Crystal record: Be2SeS (Cmmm)

This crystal was derived from BeS (P42/mnm) by replacing 50% of the S by Se in an ordered pattern.

How was it computed?
HSE06: hybrid DFT (our DFT code), gave the structure
r2SCAN: meta-GGA DFT (our DFT code), relaxed for itself
PET-OMAD-S: machine-learned potential, relaxed for itself
TM: meta-GGA DFT (VASP), relaxed for itself

Computing times, on virtual CPUs of a shared AMD EPYC server
Method | k-points | One run
HSE06 (our DFT code) | 4×4×7 | 38 s on 2 CPUs
HSE06 (VASP) | 3×3×5 | not given
r2SCAN (our DFT code) | 4×4×7 | 22 s on 1 CPU
TM (VASP) | 4×4×7 | not given
SCAN (GPAW) | 4×4×7 | not given
B1WC (VASP) | 3×3×5 | not given
PET-OMAD-S | n/a | under 1 s on 1 CPU
One run is the wall time to compute the 8-atom cell from scratch, at fixed geometry with those k-points, plus any analysis of its bands, orbitals and charges, which differs between methods. Semilocal runs correct the energies, forces and stresses of HSE06 (VASP) and B1WC (VASP) for a coarse k-mesh, and a single run's time leaves them out.

The formation energy's elemental references include the S8 molecule. TM is Tao and Mo's meta-GGA, which comes from an expansion of the density matrix. TM typically makes a semiconductor's gap 1.0 eV too narrow.

Where are the atoms?
Orthorhombic, Cmmm (No. 65), with a = 8.460 Å, b = 8.720 Å, c = 3.551 Å
Be 4i (0, 0.160, 0), 4h (0.321, 0, 1/2)
S 4g (0.188, 0, 0)
Se 4j (0, 0.308, 1/2)

Be has 2 S at 2.10 to 2.12 and 2 Se at 2.19 to 2.26 Å.

What does the calculation predict?
Property | HSE06 | r2SCAN | PET-OMAD-S | TM
Band gap (eV) | 3.96 | 3.51 | n/a | 3.05
Formation energy (eV/atom) | −1.003 | −1.023 | −0.898 | −0.877
Volume per atom (Å³) | 16.37 | 16.50 | 16.22 | 16.20
Bulk modulus (GPa) | n/a | n/a | 79 | n/a
Harmonic-mean electron mass (m_e) | n/a | 0.457 | n/a | 0.455
Harmonic-mean hole mass (m_e) | n/a | 0.59 | n/a | 0.62
Shear modulus (GPa) | n/a | n/a | 40 | n/a

In HSE06 the gap is indirect. Local-orbital LDA in the program GPAW disagrees on the harmonic-mean electron mass, giving 0.602 m_e. The cohesive energies that follow leave out zero-point motion and spin-orbit coupling. Auxiliary-field quantum Monte Carlo (AFQMC, in our DFT code with VASP) gives a cohesive energy of 4.26 ± 0.05 eV/atom at the HSE06 geometry, while PBEsol gives 4.48, r2SCAN gives 4.30, Hartree-Fock gives 3.05 and the RPA on Hartree-Fock's orbitals gives 4.08.

What is known of its stability?
At 0 K, HSE06 finds no imaginary vibration at the zone centre. Its HSE06 energy of mixing from BeS and BeSe in the P42/mnm structure is +8 meV/atom.